Relaxed structures: Sr2HfSnO6

In Sr2HfSnO6, every Hf atom was replaced by Ti or Zr. Each began in the structure of Sr2HfSnO6, and the atoms and the lattice relaxed within its symmetry.

Sr2HfSnO6 (P4/mbm), relaxed in PBE (VASP):
{"group": "P4/mbm", "cell": {"a": 5.777, "c": 8.289}, "sites": [["Hf", "2b", 0, 0, 0.5], ["O", "4e", 0, 0, 0.25], ["O", "4g", 0.1949, 0.3051, 0], ["O", "4h", 0.1984, 0.6984, 0.5], ["Sn", "2a", 0, 0, 0], ["Sr", "4f", 0, 0.5, 0.2496]]}

Sr2TiSnO6 (P4/mbm), relaxed in PBE (VASP):
{"group": "P4/mbm", "cell": {"a": 5.652, "c": 8.118}, "sites": [["O", "4e", 0, 0, 0.259], ["O", "4g", 0.1878, 0.3122, 0], ["O", "4h", 0.2361, 0.7361, 0.5], ["Sn", "2a", 0, 0, 0], ["Sr", "4f", 0, 0.5, 0.2639], ["Ti", "2b", 0, 0, 0.5]]}

Sr2TiSnO6 (P4/mbm), held on the lattice of Sr2HfSnO6, relaxed in PBE (VASP):
{"group": "P4/mbm", "cell": {"a": 5.777, "c": 8.289}, "sites": [["O", "4e", 0, 0, 0.26], ["O", "4g", 0.1914, 0.3086, 0], ["O", "4h", 0.2377, 0.7377, 0.5], ["Sn", "2a", 0, 0, 0], ["Sr", "4f", 0, 0.5, 0.2642], ["Ti", "2b", 0, 0, 0.5]]}
